Relaxed structures: Na2PtS2

Films of Na2PtS2 were cut with (010) or (100) faces. Each has the bulk's composition, and bare surfaces. Indices refer to the conventional cell of the ordered crystal (Immm). The in-plane lattice was held at the bulk's, and all atoms relaxed.

Na2PtS2 (Immm), relaxed in GAM (VASP):
{"group": "Immm", "cell": {"a": 3.542, "b": 6.781, "c": 8.636}, "sites": [["Na", "4i", 0, 0, 0.3015], ["Pt", "2b", 0, 0.5, 0.5], ["S", "4g", 0, 0.2288, 0]]}

Na2PtS2 (Immm), relaxed in LDA (SIESTA):
{"group": "Immm", "cell": {"a": 3.496, "b": 6.512, "c": 8.331}, "sites": [["Na", "4i", 0, 0, 0.2983], ["Pt", "2b", 0, 0.5, 0.5], ["S", "4g", 0, 0.2388, 0]]}

The (010) surface of Na2PtS2 (Immm), 9.9 Å film, relaxed in PBEsol (our DFT code):
15
Lattice="8.4794 0 0 0 3.5197 0 0 0 22.7084" pbc="T T F"
S 4.24 1.76 6.602
Pt 4.24 0 8.117
Na 1.883 1.76 8.267
Na 6.597 1.76 8.267
S 4.24 1.76 9.703
S 0 0 9.78
Na 2.62 0 11.354
Na 5.859 0 11.354
Pt 0 1.76 11.354
S 0 0 12.929
S 4.24 1.76 13.005
Na 1.883 1.76 14.441
Na 6.597 1.76 14.441
Pt 4.24 0 14.592
S 4.24 1.76 16.106

The (010) surface of Na2PtS2 (Immm), 9.9 Å film, relaxed in GAM (VASP):
15
Lattice="8.6349 0 0 0 3.5419 0 0 0 22.7084" pbc="T T F"
S 4.317 1.771 6.512
Pt 4.317 0 8.021
Na 1.936 1.771 8.162
Na 6.699 1.771 8.162
S 4.317 1.771 9.631
S 0 0 9.773
Na 2.708 0 11.354
Na 5.927 0 11.354
Pt 0 1.771 11.354
S 0 0 12.935
S 4.317 1.771 13.077
Na 1.936 1.771 14.547
Na 6.699 1.771 14.547
Pt 4.317 0 14.687
S 4.317 1.771 16.196

The (010) surface of Na2PtS2 (Immm), 9.9 Å film, relaxed in LDA (SIESTA):
15
Lattice="8.3315 0 0 0 3.4959 0 0 0 22.7084" pbc="T T F"
S 4.166 1.748 6.647
Pt 4.166 0 8.167
Na 1.829 1.748 8.332
Na 6.502 1.748 8.332
S 0 0 9.763
S 4.166 1.748 9.752
Na 2.545 0 11.354
Na 5.786 0 11.354
Pt 0 1.748 11.354
S 0 0 12.946
S 4.166 1.748 12.956
Na 1.829 1.748 14.376
Na 6.502 1.748 14.376
Pt 4.166 0 14.542
S 4.166 1.748 16.061

The (100) surface of Na2PtS2 (Immm), 10.6 Å film, relaxed in r2SCAN (our DFT code):
30
Lattice="6.7021 0 0 0 8.4195 0 0 0 21.7993" pbc="T T F"
Pt 0 0 6.511
Na 3.351 1.973 6.519
Na 3.351 6.446 6.519
S 1.803 4.21 6.771
S 4.899 4.21 6.771
S 1.68 0 7.989
S 5.022 0 7.989
Na 0 2.574 8.074
Na 0 5.846 8.074
Pt 3.351 4.21 8.524
Pt 0 0 9.724
Na 3.351 1.725 10.101
Na 3.351 6.695 10.101
S 1.802 4.21 10.313
S 4.901 4.21 10.313
S 1.55 0 11.486
S 5.153 0 11.486
Na 0 2.485 11.699
Na 0 5.935 11.699
Pt 3.351 4.21 12.075
Pt 0 0 13.276
Na 3.351 1.636 13.725
Na 3.351 6.784 13.725
S 1.671 4.21 13.81
S 5.031 4.21 13.81
S 1.548 0 15.028
S 5.154 0 15.028
Na 0 2.237 15.28
Pt 3.351 4.21 15.288
Na 0 6.183 15.28

The (100) surface of Na2PtS2 (Immm), 10.6 Å film, relaxed in PBEsol (our DFT code):
30
Lattice="6.6147 0 0 0 8.4794 0 0 0 21.7993" pbc="T T F"
Na 3.307 1.959 6.509
Na 3.307 6.52 6.509
Pt 0 0 6.588
S 1.803 4.24 6.756
S 4.812 4.24 6.756
S 1.694 0 8.036
S 4.92 0 8.036
Na 0 2.591 8.078
Na 0 5.888 8.078
Pt 3.307 4.24 8.527
Pt 0 0 9.73
Na 3.307 1.734 10.087
Na 3.307 6.746 10.087
S 1.776 4.24 10.302
S 4.838 4.24 10.302
S 1.531 0 11.497
S 5.083 0 11.497
Na 0 2.506 11.712
Na 0 5.973 11.712
Pt 3.307 4.24 12.07
Pt 0 0 13.272
Na 3.307 1.648 13.722
Na 3.307 6.831 13.722
S 1.613 4.24 13.763
S 5.002 4.24 13.763
S 1.504 0 15.043
S 5.11 0 15.043
Pt 3.307 4.24 15.211
Na 0 2.28 15.29
Na 0 6.199 15.29

The (100) surface of Na2PtS2 (Immm), 10.6 Å film, relaxed in GAM (VASP):
30
Lattice="6.7818 0 0 0 8.6349 0 0 0 21.7993" pbc="T T F"
Pt 0 0 6.289
Na 3.391 2.074 6.448
Na 3.391 6.561 6.448
S 1.872 4.317 6.91
S 4.91 4.317 6.91
S 1.666 0 7.748
S 5.116 0 7.748
Na 0 2.597 7.864
Na 0 6.038 7.864
Pt 3.391 4.317 8.668
Pt 0 0 9.54
Na 3.391 1.78 10.185
Na 3.391 6.855 10.185
S 1.88 4.317 10.497
S 4.902 4.317 10.497
S 1.511 0 11.302
S 5.271 0 11.302
Na 0 2.537 11.614
Na 0 6.097 11.614
Pt 3.391 4.317 12.259
Pt 0 0 13.131
Na 3.391 1.72 13.935
Na 3.391 6.915 13.935
S 1.725 4.317 14.051
S 5.057 4.317 14.051
S 1.519 0 14.889
S 5.263 0 14.889
Na 0 2.243 15.351
Na 0 6.392 15.351
Pt 3.391 4.317 15.51

The (100) surface of Na2PtS2 (Immm), 10.6 Å film, relaxed in LDA (SIESTA):
30
Lattice="6.5126 0 0 0 8.3315 0 0 0 21.7993" pbc="T T F"
Na 3.256 1.904 6.557
Na 3.256 6.428 6.557
Pt 0 0 6.66
S 1.744 4.166 6.74
S 4.768 4.166 6.74
S 1.706 0 8.102
S 4.807 0 8.102
Na 0 2.542 8.127
Na 0 5.79 8.127
Pt 3.256 4.166 8.506
Pt 0 0 9.776
Na 3.256 1.707 10.079
Na 3.256 6.624 10.079
S 1.714 4.166 10.263
S 4.798 4.166 10.263
S 1.542 0 11.536
S 4.971 0 11.536
Na 0 2.458 11.721
Na 0 5.873 11.721
Pt 3.256 4.166 12.023
Pt 0 0 13.294
Na 3.256 1.624 13.673
S 1.55 4.166 13.698
S 4.962 4.166 13.698
Na 3.256 6.707 13.673
S 1.512 0 15.059
S 5 0 15.059
Pt 3.256 4.166 15.139
Na 0 2.262 15.242
Na 0 6.07 15.242
